Relaxed structures: Al3P2Sb

A uniaxial stress strained Al3P2Sb along [11-20]. Positive strain is tensile. Indices refer to the conventional cell of the ordered crystal (P3m1). The atoms and the rest of the lattice relaxed, so that the only stress is the imposed one.

Al3P2Sb (P3m1), relaxed in r2SCAN (VASP):
{"group": "P3m1", "cell": {"a": 4.029, "c": 9.924}, "sites": [["Al", "1a", 0, 0, 0.6456], ["Al", "1b", "1/3", "2/3", 0.0229], ["Al", "1c", "2/3", "1/3", 0.3338], ["P", "1b", "1/3", "2/3", 0.2614], ["P", "1c", "2/3", "1/3", 0.5732], ["Sb", "1a", 0, 0, 0.9131]]}

Al3P2Sb (P3m1), relaxed in TPSS (VASP):
{"group": "P3m1", "cell": {"a": 4.041, "c": 9.961}, "sites": [["Al", "1a", 0, 0, 0.6455], ["Al", "1b", "1/3", "2/3", 0.0231], ["Al", "1c", "2/3", "1/3", 0.3338], ["P", "1b", "1/3", "2/3", 0.2616], ["P", "1c", "2/3", "1/3", 0.5731], ["Sb", "1a", 0, 0, 0.913]]}

Al3P2Sb (P3m1), relaxed in mBEEF (VASP):
{"group": "P3m1", "cell": {"a": 4.023, "c": 9.904}, "sites": [["Al", "1a", 0, 0, 0.6458], ["Al", "1b", "1/3", "2/3", 0.0225], ["Al", "1c", "2/3", "1/3", 0.3339], ["P", "1b", "1/3", "2/3", 0.2611], ["P", "1c", "2/3", "1/3", 0.5733], ["Sb", "1a", 0, 0, 0.9134]]}

Al3P2Sb (P3m1), -0.8% uniaxial strain along [11-20], relaxed in r2SCAN (VASP):
{"group": "Cm", "cell": {"a": 6.995, "b": 3.996, "c": 9.937, "beta": 90.18}, "sites": [["Al", "2a", 0.0007, 0, 0.9769], ["Al", "2a", 0.1668, 0.5, 0.666], ["Al", "2a", 0.3336, 0, 0.3542], ["P", "2a", 0.1664, 0.5, 0.427], ["P", "2a", 0.4995, 0.5, 0.7388], ["Sb", "2a", 0.333, 0, 0.0871]]}

Al3P2Sb (P3m1), -0.8% uniaxial strain along [11-20], relaxed in PBEsol (VASP):
{"group": "Cm", "cell": {"a": 6.988, "b": 3.992, "c": 9.925, "beta": 90.19}, "sites": [["Al", "2a", 0.0007, 0, 0.9766], ["Al", "2a", 0.1668, 0.5, 0.6662], ["Al", "2a", 0.3337, 0, 0.3545], ["P", "2a", 0.1664, 0.5, 0.4268], ["P", "2a", 0.4994, 0.5, 0.7382], ["Sb", "2a", 0.333, 0, 0.0877]]}

Al3P2Sb (P3m1), -0.8% uniaxial strain along [11-20], relaxed in TPSS (VASP):
{"group": "Cm", "cell": {"a": 7.017, "b": 4.008, "c": 9.975, "beta": 90.19}, "sites": [["Al", "2a", 0.0007, 0, 0.9766], ["Al", "2a", 0.1668, 0.5, 0.6661], ["Al", "2a", 0.3337, 0, 0.3544], ["P", "2a", 0.1664, 0.5, 0.4271], ["P", "2a", 0.4995, 0.5, 0.7385], ["Sb", "2a", 0.333, 0, 0.0873]]}

Al3P2Sb (P3m1), -0.8% uniaxial strain along [11-20], relaxed in mBEEF (VASP):
{"group": "Cm", "cell": {"a": 6.984, "b": 3.991, "c": 9.917, "beta": 90.17}, "sites": [["Al", "2a", 0.0007, 0, 0.9773], ["Al", "2a", 0.1668, 0.5, 0.666], ["Al", "2a", 0.3336, 0, 0.354], ["P", "2a", 0.1664, 0.5, 0.4268], ["P", "2a", 0.4996, 0.5, 0.7391], ["Sb", "2a", 0.333, 0, 0.0869]]}

Al3P2Sb (P3m1), -1.6% uniaxial strain along [11-20], relaxed in r2SCAN (VASP):
{"group": "Cm", "cell": {"a": 7.012, "b": 3.964, "c": 9.95, "beta": 90.36}, "sites": [["Al", "2a", 0.0013, 0, 0.9766], ["Al", "2a", 0.167, 0.5, 0.6658], ["Al", "2a", 0.334, 0, 0.3541], ["P", "2a", 0.1661, 0.5, 0.4271], ["P", "2a", 0.499, 0.5, 0.7389], ["Sb", "2a", 0.3327, 0, 0.0874]]}

Al3P2Sb (P3m1), -1.6% uniaxial strain along [11-20], relaxed in PBEsol (VASP):
{"group": "Cm", "cell": {"a": 7.005, "b": 3.959, "c": 9.939, "beta": 90.37}, "sites": [["Al", "2a", 0.0014, 0, 0.9764], ["Al", "2a", 0.167, 0.5, 0.666], ["Al", "2a", 0.3341, 0, 0.3544], ["P", "2a", 0.166, 0.5, 0.427], ["P", "2a", 0.4989, 0.5, 0.7384], ["Sb", "2a", 0.3327, 0, 0.088]]}

Al3P2Sb (P3m1), -1.6% uniaxial strain along [11-20], relaxed in TPSS (VASP):
{"group": "Cm", "cell": {"a": 7.034, "b": 3.976, "c": 9.989, "beta": 90.37}, "sites": [["Al", "2a", 0.0013, 0, 0.9764], ["Al", "2a", 0.1669, 0.5, 0.6659], ["Al", "2a", 0.334, 0, 0.3542], ["P", "2a", 0.1661, 0.5, 0.4272], ["P", "2a", 0.499, 0.5, 0.7387], ["Sb", "2a", 0.3327, 0, 0.0876]]}

Al3P2Sb (P3m1), -1.6% uniaxial strain along [11-20], relaxed in mBEEF (VASP):
{"group": "Cm", "cell": {"a": 7.0, "b": 3.958, "c": 9.931, "beta": 90.34}, "sites": [["Al", "2a", 0.0013, 0, 0.977], ["Al", "2a", 0.1669, 0.5, 0.6658], ["Al", "2a", 0.3339, 0, 0.3539], ["P", "2a", 0.1661, 0.5, 0.427], ["P", "2a", 0.4991, 0.5, 0.7392], ["Sb", "2a", 0.3327, 0, 0.0871]]}

Al3P2Sb (P3m1), -2.4% uniaxial strain along [11-20], relaxed in r2SCAN (VASP):
{"group": "Cm", "cell": {"a": 7.029, "b": 3.932, "c": 9.963, "beta": 90.53}, "sites": [["Al", "2a", 0.0019, 0, 0.9764], ["Al", "2a", 0.1671, 0.5, 0.6657], ["Al", "2a", 0.3343, 0, 0.3539], ["P", "2a", 0.1658, 0.5, 0.4273], ["P", "2a", 0.4986, 0.5, 0.739], ["Sb", "2a", 0.3323, 0, 0.0877]]}

Al3P2Sb (P3m1), -2.4% uniaxial strain along [11-20], relaxed in PBEsol (VASP):
{"group": "Cm", "cell": {"a": 7.023, "b": 3.927, "c": 9.956, "beta": 90.61}, "sites": [["Al", "2a", 0.0029, 0, 0.9752], ["Al", "2a", 0.1671, 0.5, 0.6657], ["Al", "2a", 0.3341, 0, 0.3551], ["P", "2a", 0.1653, 0.5, 0.4272], ["P", "2a", 0.4983, 0.5, 0.738], ["Sb", "2a", 0.3323, 0, 0.0887]]}

Al3P2Sb (P3m1), -2.4% uniaxial strain along [11-20], relaxed in TPSS (VASP):
{"group": "Cm", "cell": {"a": 7.051, "b": 3.944, "c": 10.002, "beta": 90.54}, "sites": [["Al", "2a", 0.002, 0, 0.9761], ["Al", "2a", 0.1671, 0.5, 0.6657], ["Al", "2a", 0.3343, 0, 0.354], ["P", "2a", 0.1658, 0.5, 0.4274], ["P", "2a", 0.4985, 0.5, 0.7388], ["Sb", "2a", 0.3323, 0, 0.0879]]}

Al3P2Sb (P3m1), -2.4% uniaxial strain along [11-20], relaxed in mBEEF (VASP):
{"group": "Cm", "cell": {"a": 7.016, "b": 3.926, "c": 9.944, "beta": 90.5}, "sites": [["Al", "2a", 0.002, 0, 0.9768], ["Al", "2a", 0.1671, 0.5, 0.6656], ["Al", "2a", 0.3342, 0, 0.3537], ["P", "2a", 0.1657, 0.5, 0.4271], ["P", "2a", 0.4986, 0.5, 0.7393], ["Sb", "2a", 0.3324, 0, 0.0874]]}

Al3P2Sb (P3m1), -2.4% uniaxial strain along [11-20], other dimensions held, relaxed in r2SCAN (VASP):
{"group": "Cm", "cell": {"a": 6.978, "b": 3.932, "c": 9.925, "beta": 90.0}, "sites": [["Al", "2a", 0.0015, 0, 0.9763], ["Al", "2a", 0.1671, 0.5, 0.6657], ["Al", "2a", 0.3349, 0, 0.354], ["P", "2a", 0.1663, 0.5, 0.4272], ["P", "2a", 0.4984, 0.5, 0.7389], ["Sb", "2a", 0.3317, 0, 0.088]]}

Al3P2Sb (P3m1), -2.4% uniaxial strain along [11-20], other dimensions held, relaxed in PBEsol (VASP):
{"group": "Cm", "cell": {"a": 6.969, "b": 3.927, "c": 9.911, "beta": 90.0}, "sites": [["Al", "2a", 0.0022, 0, 0.9753], ["Al", "2a", 0.167, 0.5, 0.6658], ["Al", "2a", 0.3351, 0, 0.3551], ["P", "2a", 0.1662, 0.5, 0.4271], ["P", "2a", 0.498, 0.5, 0.7379], ["Sb", "2a", 0.3315, 0, 0.0889]]}

Al3P2Sb (P3m1), -2.4% uniaxial strain along [11-20], other dimensions held, relaxed in TPSS (VASP):
{"group": "Cm", "cell": {"a": 6.999, "b": 3.944, "c": 9.963, "beta": 90.0}, "sites": [["Al", "2a", 0.0015, 0, 0.976], ["Al", "2a", 0.167, 0.5, 0.6657], ["Al", "2a", 0.3351, 0, 0.3542], ["P", "2a", 0.1665, 0.5, 0.4273], ["P", "2a", 0.4983, 0.5, 0.7386], ["Sb", "2a", 0.3317, 0, 0.0882]]}

Al3P2Sb (P3m1), -2.4% uniaxial strain along [11-20], other dimensions held, relaxed in mBEEF (VASP):
{"group": "Cm", "cell": {"a": 6.968, "b": 3.926, "c": 9.904, "beta": 90.0}, "sites": [["Al", "2a", 0.0016, 0, 0.9767], ["Al", "2a", 0.167, 0.5, 0.6656], ["Al", "2a", 0.3347, 0, 0.3538], ["P", "2a", 0.1662, 0.5, 0.4271], ["P", "2a", 0.4985, 0.5, 0.7391], ["Sb", "2a", 0.3319, 0, 0.0877]]}
